Relaxed structures: Mg4Au2Ag3

In Mg4Au2Ag3, one Ag atom in 12 (14-fold site) was replaced by Pd, Cd or Hg. All runs used one cell of 36 atoms, in which the atoms and the lattice relaxed.

Mg4Au2Ag3 (P-3m1), relaxed in r2SCAN:
{"group": "P-3m1", "cell": {"a": 4.608, "c": 8.679}, "sites": [["Ag", "1a", 0, 0, 0], ["Ag", "2d", "1/3", "2/3", 0.5486], ["Au", "2d", "1/3", "2/3", 0.2123], ["Mg", "2c", 0, 0, 0.325], ["Mg", "2d", "1/3", "2/3", 0.887]]}

Mg4Au2Ag3 (P-3m1), relaxed in PBEsol:
{"group": "P-3m1", "cell": {"a": 4.582, "c": 8.614}, "sites": [["Ag", "1a", 0, 0, 0], ["Ag", "2d", "1/3", "2/3", 0.55], ["Au", "2d", "1/3", "2/3", 0.2149], ["Mg", "2c", 0, 0, 0.3262], ["Mg", "2d", "1/3", "2/3", 0.8877]]}

Mg4Au2Ag3 (P-3m1), relaxed in HSE06:
{"group": "P-3m1", "cell": {"a": 4.633, "c": 8.726}, "sites": [["Ag", "1a", 0, 0, 0], ["Ag", "2d", "1/3", "2/3", 0.4489], ["Au", "2d", "1/3", "2/3", 0.7853], ["Mg", "2c", 0, 0, 0.3246], ["Mg", "2d", "1/3", "2/3", 0.1116]]}

Pd substituting for Ag (14-fold site) in Mg4Au2Ag3 (P-3m1), 1 in 12, relaxed in r2SCAN:
{"group": "P3m1", "cell": {"a": 9.198, "c": 8.648}, "sites": [["Ag", "1b", "1/3", "2/3", 0.5582], ["Ag", "1c", "2/3", "1/3", 0.0033], ["Ag", "3d", 0.0038, 0.5019, 0.4487], ["Ag", "3d", 0.1656, 0.3313, 0.9986], ["Ag", "3d", 0.3343, 0.1671, 0.5465], ["Au", "1a", 0, 0, 0.7909], ["Au", "1b", "1/3", "2/3", 0.2213], ["Au", "3d", 0.0027, 0.5014, 0.7857], ["Au", "3d", 0.3363, 0.1681, 0.2102], ["Mg", "1a", 0, 0, 0.1201], ["Mg", "1b", "1/3", "2/3", 0.8914], ["Mg", "1c", "2/3", "1/3", 0.3273], ["Mg", "1c", "2/3", "1/3", 0.676], ["Mg", "3d", 0.0029, 0.5015, 0.1126], ["Mg", "3d", 0.1613, 0.3225, 0.3271], ["Mg", "3d", 0.1635, 0.3271, 0.6723], ["Mg", "3d", 0.3353, 0.1677, 0.886], ["Pd", "1a", 0, 0, 0.4485]]}

Pd substituting for Ag (14-fold site) in Mg4Au2Ag3 (P-3m1), 1 in 12, relaxed in PBEsol:
{"group": "P3m1", "cell": {"a": 9.148, "c": 8.585}, "sites": [["Ag", "1a", 0, 0, 0.5608], ["Ag", "1b", "1/3", "2/3", 0.0048], ["Ag", "3d", 0.0019, 0.501, 0.5473], ["Ag", "3d", 0.1644, 0.3289, 0.447], ["Ag", "3d", 0.336, 0.168, 0.9981], ["Au", "1a", 0, 0, 0.2252], ["Au", "1c", "2/3", "1/3", 0.7896], ["Au", "3d", 0.0031, 0.5016, 0.2123], ["Au", "3d", 0.165, 0.33, 0.7827], ["Mg", "1a", 0, 0, 0.893], ["Mg", "1b", "1/3", "2/3", 0.3296], ["Mg", "1b", "1/3", "2/3", 0.6761], ["Mg", "1c", "2/3", "1/3", 0.12], ["Mg", "3d", 0.0025, 0.5012, 0.8863], ["Mg", "3d", 0.165, 0.33, 0.1116], ["Mg", "3d", 0.34, 0.17, 0.6707], ["Mg", "3d", 0.3439, 0.172, 0.3276], ["Pd", "1c", "2/3", "1/3", 0.4501]]}

Pd substituting for Ag (14-fold site) in Mg4Au2Ag3 (P-3m1), 1 in 12, relaxed in HSE06:
{"group": "P3m1", "cell": {"a": 9.247, "c": 8.694}, "sites": [["Ag", "1a", 0, 0, 0.5596], ["Ag", "1b", "1/3", "2/3", 0.0036], ["Ag", "3d", 0.1649, 0.3298, 0.4466], ["Ag", "3d", 0.3351, 0.1675, 0.9988], ["Ag", "3d", 0.5, 0, 0.549], ["Au", "1a", 0, 0, 0.2231], ["Au", "1c", "2/3", "1/3", 0.7877], ["Au", "3d", 0.0031, 0.5015, 0.2123], ["Au", "3d", 0.1654, 0.3309, 0.7837], ["Mg", "1a", 0, 0, 0.8921], ["Mg", "1b", "1/3", "2/3", 0.3271], ["Mg", "1b", "1/3", "2/3", 0.6763], ["Mg", "1c", "2/3", "1/3", 0.1188], ["Mg", "3d", 0.0018, 0.5009, 0.8873], ["Mg", "3d", 0.1653, 0.3305, 0.1116], ["Mg", "3d", 0.3392, 0.1696, 0.6728], ["Mg", "3d", 0.3453, 0.1727, 0.3273], ["Pd", "1c", "2/3", "1/3", 0.4436]]}

Cd substituting for Ag (14-fold site) in Mg4Au2Ag3 (P-3m1), 1 in 12, relaxed in r2SCAN:
{"group": "P3m1", "cell": {"a": 9.24, "c": 8.695}, "sites": [["Ag", "1b", "1/3", "2/3", 0.5411], ["Ag", "1c", "2/3", "1/3", 0.9986], ["Ag", "3d", 0.1674, 0.3349, 0], ["Ag", "3d", 0.3346, 0.1673, 0.5501], ["Ag", "3d", 0.501, 0.002, 0.4534], ["Au", "1a", 0, 0, 0.7886], ["Au", "1b", "1/3", "2/3", 0.2041], ["Au", "3d", 0.3313, 0.1657, 0.2143], ["Au", "3d", 0.5008, 0.0015, 0.7887], ["Cd", "1a", 0, 0, 0.4569], ["Mg", "1a", 0, 0, 0.1091], ["Mg", "1b", "1/3", "2/3", 0.883], ["Mg", "1c", "2/3", "1/3", 0.3244], ["Mg", "1c", "2/3", "1/3", 0.6755], ["Mg", "3d", 0.1684, 0.3369, 0.6757], ["Mg", "3d", 0.1709, 0.3418, 0.323], ["Mg", "3d", 0.3327, 0.1664, 0.8883], ["Mg", "3d", 0.5011, 0.0023, 0.1128]]}

Cd substituting for Ag (14-fold site) in Mg4Au2Ag3 (P-3m1), 1 in 12, relaxed in PBEsol:
{"group": "P3m1", "cell": {"a": 9.187, "c": 8.634}, "sites": [["Ag", "1b", "1/3", "2/3", 0.54], ["Ag", "1c", "2/3", "1/3", 0.9969], ["Ag", "3d", 0.1679, 0.3358, 0.0005], ["Ag", "3d", 0.3334, 0.1667, 0.5524], ["Ag", "3d", 0.5016, 0.0033, 0.4529], ["Au", "1a", 0, 0, 0.7843], ["Au", "1b", "1/3", "2/3", 0.204], ["Au", "3d", 0.3304, 0.1652, 0.2177], ["Au", "3d", 0.5012, 0.0023, 0.7868], ["Cd", "1a", 0, 0, 0.4529], ["Mg", "1a", 0, 0, 0.1069], ["Mg", "1b", "1/3", "2/3", 0.8823], ["Mg", "1c", "2/3", "1/3", 0.3243], ["Mg", "1c", "2/3", "1/3", 0.673], ["Mg", "3d", 0.1688, 0.3377, 0.675], ["Mg", "3d", 0.1716, 0.3432, 0.3244], ["Mg", "3d", 0.3321, 0.166, 0.8895], ["Mg", "3d", 0.5015, 0.0031, 0.1126]]}

Cd substituting for Ag (14-fold site) in Mg4Au2Ag3 (P-3m1), 1 in 12, relaxed in HSE06:
{"group": "P3m1", "cell": {"a": 9.288, "c": 8.744}, "sites": [["Ag", "1b", "1/3", "2/3", 0.5441], ["Ag", "1c", "2/3", "1/3", 0.9979], ["Ag", "3d", 0.1674, 0.3348, 0], ["Ag", "3d", 0.3345, 0.1673, 0.5529], ["Ag", "3d", 0.5011, 0.0022, 0.4506], ["Au", "1a", 0, 0, 0.7861], ["Au", "1b", "1/3", "2/3", 0.2067], ["Au", "3d", 0.3311, 0.1655, 0.2169], ["Au", "3d", 0.5008, 0.0016, 0.7862], ["Cd", "1a", 0, 0, 0.4548], ["Mg", "1a", 0, 0, 0.1074], ["Mg", "1b", "1/3", "2/3", 0.8849], ["Mg", "1c", "2/3", "1/3", 0.3235], ["Mg", "1c", "2/3", "1/3", 0.6754], ["Mg", "3d", 0.1684, 0.3369, 0.6762], ["Mg", "3d", 0.171, 0.3421, 0.3225], ["Mg", "3d", 0.3327, 0.1663, 0.8898], ["Mg", "3d", 0.5011, 0.0022, 0.1113]]}

Hg substituting for Ag (14-fold site) in Mg4Au2Ag3 (P-3m1), 1 in 12, relaxed in r2SCAN:
{"group": "P3m1", "cell": {"a": 9.242, "c": 8.702}, "sites": [["Ag", "1a", 0, 0, 0.5525], ["Ag", "1b", "1/3", "2/3", 0.0016], ["Ag", "3d", 0.009, 0.5045, 0.5454], ["Ag", "3d", 0.1646, 0.3291, 0.4486], ["Ag", "3d", 0.3368, 0.1684, 0.0005], ["Au", "1a", 0, 0, 0.2146], ["Au", "1c", "2/3", "1/3", 0.8031], ["Au", "3d", 0.0045, 0.5023, 0.2078], ["Au", "3d", 0.1661, 0.3322, 0.7851], ["Hg", "1c", "2/3", "1/3", 0.4663], ["Mg", "1a", 0, 0, 0.8891], ["Mg", "1b", "1/3", "2/3", 0.3269], ["Mg", "1b", "1/3", "2/3", 0.6776], ["Mg", "1c", "2/3", "1/3", 0.1199], ["Mg", "3d", 0.0025, 0.5012, 0.8854], ["Mg", "3d", 0.1657, 0.3315, 0.1105], ["Mg", "3d", 0.3329, 0.1664, 0.3234], ["Mg", "3d", 0.3341, 0.167, 0.6761]]}

Hg substituting for Ag (14-fold site) in Mg4Au2Ag3 (P-3m1), 1 in 12, relaxed in PBEsol:
{"group": "P3m1", "cell": {"a": 9.19, "c": 8.636}, "sites": [["Ag", "1b", "1/3", "2/3", 0.5532], ["Ag", "1c", "2/3", "1/3", 0.0025], ["Ag", "3d", 0.0038, 0.5019, 0.4473], ["Ag", "3d", 0.165, 0.33, 0.0001], ["Ag", "3d", 0.3421, 0.171, 0.5472], ["Au", "1a", 0, 0, 0.8005], ["Au", "1b", "1/3", "2/3", 0.2165], ["Au", "3d", 0.0011, 0.5006, 0.7823], ["Au", "3d", 0.3376, 0.1688, 0.211], ["Hg", "1a", 0, 0, 0.4645], ["Mg", "1a", 0, 0, 0.1189], ["Mg", "1b", "1/3", "2/3", 0.8894], ["Mg", "1c", "2/3", "1/3", 0.3288], ["Mg", "1c", "2/3", "1/3", 0.6772], ["Mg", "3d", 0.0017, 0.5009, 0.1096], ["Mg", "3d", 0.1663, 0.3326, 0.6748], ["Mg", "3d", 0.1673, 0.3345, 0.3242], ["Mg", "3d", 0.3359, 0.168, 0.8863]]}

Hg substituting for Ag (14-fold site) in Mg4Au2Ag3 (P-3m1), 1 in 12, relaxed in HSE06:
{"group": "P3m1", "cell": {"a": 9.289, "c": 8.747}, "sites": [["Ag", "1b", "1/3", "2/3", 0.5529], ["Ag", "1c", "2/3", "1/3", 0.001], ["Ag", "3d", 0.0032, 0.5016, 0.4466], ["Ag", "3d", 0.1653, 0.3307, 0.0003], ["Ag", "3d", 0.3411, 0.1705, 0.549], ["Au", "1a", 0, 0, 0.7985], ["Au", "1b", "1/3", "2/3", 0.2153], ["Au", "3d", 0.0005, 0.5002, 0.7832], ["Au", "3d", 0.3371, 0.1686, 0.2111], ["Hg", "1a", 0, 0, 0.4628], ["Mg", "1a", 0, 0, 0.1167], ["Mg", "1b", "1/3", "2/3", 0.8893], ["Mg", "1c", "2/3", "1/3", 0.3264], ["Mg", "1c", "2/3", "1/3", 0.6778], ["Mg", "3d", 0.0012, 0.5006, 0.1094], ["Mg", "3d", 0.1667, 0.3333, 0.6763], ["Mg", "3d", 0.1672, 0.3345, 0.323], ["Mg", "3d", 0.3352, 0.1676, 0.8875]]}
